Relaxed structures: GeSi4

One point defect at a time was put into GeSi4: Ge vacancy (site 2 of 2); Si interstitial; Cu interstitial. The perfect cell has 30 atoms. Its lattice was held, and the atoms relaxed.

GeSi4 (Cm), relaxed in PBE (VASP):
{"group": "Cm", "cell": {"a": 12.94, "b": 3.904, "c": 9.555, "beta": 119.51}, "sites": [["Ge", "2a", 0.2007, 0, 0.5509], ["Ge", "2a", 0.399, 0, 0.3492], ["Si", "2a", 0.0017, 0, 0.7533], ["Si", "2a", 0.0985, 0.5, 0.1467], ["Si", "2a", 0.1013, 0.5, 0.9002], ["Si", "2a", 0.1956, 0, 0.2944], ["Si", "2a", 0.3003, 0.5, 0.95], ["Si", "2a", 0.3037, 0.5, 0.7046], ["Si", "2a", 0.3998, 0, 0.096], ["Si", "2a", 0.4996, 0.5, 0.5046]]}

A neutral Ge vacancy (site 2 of 2) in GeSi4 (Cm), 30-atom cell, relaxed in PBE (VASP):
29
Lattice="-6.4698 5.8556 0.0003 6.4698 5.8556 -0.0003 4.7057 0 -8.3154" pbc="T T T"
Si 7.06 3.882 -7.904
Si 0.59 5.877 -7.904
Si 7.103 7.807 -7.948
Si 3.042 1.952 -7.59
Si 2.911 5.812 -7.433
Si 2.911 9.803 -7.433
Si 3.534 0.056 -6.244
Si 3.534 3.847 -6.244
Si 3.447 7.807 -6.239
Si 5.815 7.807 -5.899
Si 5.87 3.864 -5.843
Si -0.599 5.896 -5.843
Ge 0.026 3.883 -4.616
Ge 6.496 5.876 -4.616
Ge -0.161 7.807 -4.42
Si 2.398 0.411 -4.186
Si 2.398 3.493 -4.186
Si 2.303 7.807 -4.129
Ge 2.934 5.687 -2.936
Ge 2.934 9.928 -2.936
Si -1.136 3.917 -2.477
Si 5.334 5.842 -2.477
Si -1.511 7.807 -2.253
Si -0.398 1.952 -1.343
Si -0.621 5.855 -1.187
Si -0.621 9.76 -1.187
Si 2.076 1.952 -0.964
Si 1.747 5.843 -0.815
Si 1.747 9.772 -0.815

A neutral Si interstitial in GeSi4 (Cm), 30-atom cell, relaxed in PBE (VASP):
31
Lattice="-6.4698 5.8556 0.0003 6.4698 5.8556 -0.0003 4.7057 0 -8.3154" pbc="T T T"
Si 7.121 3.904 -7.978
Si 0.553 5.849 -7.905
Si 7.023 7.814 -7.905
Si 2.876 1.957 -7.473
Si 2.876 5.851 -7.473
Si 2.954 9.759 -7.488
Si 3.495 3.904 -6.287
Si 9.967 5.865 -6.285
Si 3.497 7.798 -6.285
Si 5.861 3.904 -5.998
Si -0.656 5.822 -5.884
Si 5.814 7.841 -5.884
Ge -0.013 3.904 -4.578
Ge 6.49 5.911 -4.598
Ge 0.02 7.752 -4.598
Si 2.409 3.904 -4.177
Si 2.392 7.833 -4.214
Si 2.392 11.685 -4.214
Si 5.009 3.904 -3.709
Ge 2.918 1.904 -2.881
Ge 2.918 5.904 -2.881
Ge 2.935 9.759 -2.905
Si -1.172 3.904 -2.471
Si 5.326 5.966 -2.36
Si -1.144 7.697 -2.36
Si -0.588 2.053 -1.157
Si -0.588 5.755 -1.157
Si -0.568 9.759 -1.229
Si 1.732 1.947 -0.776
Si 1.732 5.86 -0.776
Si 1.747 9.759 -0.811

A neutral Cu interstitial in GeSi4 (Cm), 30-atom cell, relaxed in PBE (VASP):
31
Lattice="-6.4698 5.8556 0.0003 6.4698 5.8556 -0.0003 4.7057 0 -8.3154" pbc="T T T"
Si 7.087 3.904 -7.934
Si 0.58 5.848 -7.904
Si 7.05 7.815 -7.905
Si 2.913 1.956 -7.477
Si 2.913 5.851 -7.477
Si 2.941 9.759 -7.493
Si 3.517 3.904 -6.265
Si 9.99 5.857 -6.278
Si 3.52 7.806 -6.277
Si 5.874 3.904 -5.904
Si -0.627 5.847 -5.878
Si 5.843 7.816 -5.878
Ge -0.048 3.904 -4.582
Ge 6.484 5.885 -4.595
Ge 0.014 7.778 -4.595
Si 2.345 3.904 -4.194
Si 2.392 7.822 -4.208
Si 2.392 11.696 -4.208
Cu 4.776 3.904 -3.699
Ge 2.932 1.924 -2.893
Ge 2.932 5.884 -2.893
Ge 2.947 9.759 -2.902
Si -1.159 3.904 -2.439
Si 5.337 5.907 -2.419
Si -1.133 7.756 -2.418
Si -0.575 1.995 -1.189
Si -0.575 5.812 -1.189
Si -0.58 9.759 -1.224
Si 1.75 1.946 -0.786
Si 1.75 5.862 -0.786
Si 1.746 9.759 -0.807
